Computed properties of GaAlTeS2 (Cmc21)

GaAlTeS2 was derived from GaAlS3 (Cmc21) by replacing 33.3% of the S by Te in an ordered pattern.

We optimised the atoms and lattice with plane-wave r2SCAN+D3(BJ) in our DFT code, keeping the symmetry. For comparison we relaxed it with the hybrid HSE06+D3(BJ) (our DFT code) and rVV10 (our DFT code).

Computing times, on virtual CPUs of a shared AMD EPYC server
Method | k-points | One run
r2SCAN+D3(BJ) (our DFT code) | 7×5×7 | 2.3 min on 1 CPU
rVV10 (our DFT code) | 7×5×7 | 90 s on 1 CPU
rSCAN (GPAW) | 7×5×7 | not given
HSE06+D3(BJ) (our DFT code) | 4×3×4 | 83 s on 2 CPUs
One run is the wall time to compute the 10-atom cell from scratch, at fixed geometry with those k-points, plus any analysis of its bands, orbitals and charges, which differs between methods. Semilocal runs correct the energies, forces and stresses of HSE06+D3(BJ) (our DFT code) for a coarse k-mesh, and a single run's time leaves them out.

Spin-orbit coupling is left out of the properties listed below, though the crystal holds Te. The formation energy's elemental references include the S8 molecule. HSE06+D3(BJ) (our DFT code): In tests on layered crystals, this functional made a layer's own lattice about 1% too small, and put the layers about 3% too close. The HSE06+D3(BJ) k-mesh is coarse, which can put its gap about 0.05 eV off.

The crystal is orthorhombic (Cmc21). Its primitive cell in fractional coordinates:
a, b, c = 3.799, 6.264, 9.764 Å; α, β, γ = 90°, 78.78°, 90°
Al 0.3235 0.5735 0.353
Al 0.6765 0.0735 0.647
Te 0.0998 0.8791 0.8004
Te 0.9002 0.3791 0.1996
S 0.2315 0.2957 0.537
S 0.7685 0.7957 0.463
S 0.4186 0.8272 0.1629
S 0.5814 0.3272 0.8371
Ga 0.1268 0.4851 0.7463
Ga 0.8732 0.9851 0.2537

Property | r2SCAN+D3(BJ) | HSE06+D3(BJ) | rVV10
Band gap (eV) | 1.19 | 1.53 | 0.73
Formation energy (eV/atom) | −0.812 | −0.834 | −0.702
Volume per atom (Å³) | 22.79 | 21.69 | 23.65
Harmonic-mean electron mass (m_e) | n/a | 0.484 | n/a
Harmonic-mean hole mass (m_e) | 0.39 | 0.37 | n/a

In r2SCAN+D3(BJ) the gap is indirect; the valence edge is mainly Te p; the conduction edge is mainly Ga s and S p.

At 0 K, r2SCAN+D3(BJ) finds no imaginary vibration at the zone centre, though rVV10 finds it unstable against strain.